Relaxed structures: MnNiP

In MnNiP, every Ni atom was replaced by Co or Au. Each began in the structure of MnNiP, and the atoms and the lattice relaxed within its symmetry.

MnAuP (P-62m), held on the lattice of MnNiP, spin-polarized, relaxed in PBEsol (VASP):
{"group": "P-62m", "cell": {"a": 5.781, "c": 3.404}, "sites": [["Au", "3g", 0, 0.2715, 0.5], ["Mn", "3f", 0, 0.6128, 0], ["P", "1a", 0, 0, 0], ["P", "2d", "1/3", "2/3", 0.5]]}
